Relaxed structures: CuInF4

Biaxial strain was applied to CuInF4 in the (001) plane. Positive strain is tensile. Indices refer to the conventional cell of the ordered crystal (C2/m). The atoms and the rest of the lattice relaxed, so that the only stress is the imposed one.

CuInF4 (C2/m), -0.8% biaxial strain in the (001) plane, relaxed in PBEsol (GPAW) (doubtful):
{"group": "C2/m", "cell": {"a": 6.852, "b": 7.266, "c": 3.363, "beta": 94.65}, "sites": [["Cu", "2a", 0, 0, 0], ["F", "4g", 0, 0.3152, 0], ["F", "4i", 0.1959, 0, 0.4628], ["In", "2d", 0, 0.5, 0.5]]}

CuInF4 (C2/m), -1.6% biaxial strain in the (001) plane, relaxed in PBEsol (GPAW) (doubtful):
{"group": "C2/m", "cell": {"a": 6.797, "b": 7.208, "c": 3.377, "beta": 94.02}, "sites": [["Cu", "2a", 0, 0, 0], ["F", "4g", 0, 0.314, 0], ["F", "4i", 0.1943, 0, 0.4662], ["In", "2d", 0, 0.5, 0.5]]}

CuInF4 (C2/m), -2.4% biaxial strain in the (001) plane, relaxed in PBEsol (GPAW) (doubtful):
{"group": "C2/m", "cell": {"a": 6.742, "b": 7.149, "c": 3.392, "beta": 93.36}, "sites": [["Cu", "2a", 0, 0, 0], ["F", "4g", 0, 0.313, 0], ["F", "4i", 0.1928, 0, 0.4703], ["In", "2d", 0, 0.5, 0.5]]}

CuInF4 (C2/m), -2.4% biaxial strain in the (001) plane, other dimensions held, relaxed in PBEsol (GPAW) (doubtful):
{"group": "C2/m", "cell": {"a": 6.742, "b": 7.149, "c": 3.35, "beta": 95.15}, "sites": [["Cu", "2a", 0, 0, 0], ["F", "4g", 0, 0.3116, 0], ["F", "4i", 0.1934, 0, 0.4795], ["In", "2d", 0, 0.5, 0.5]]}
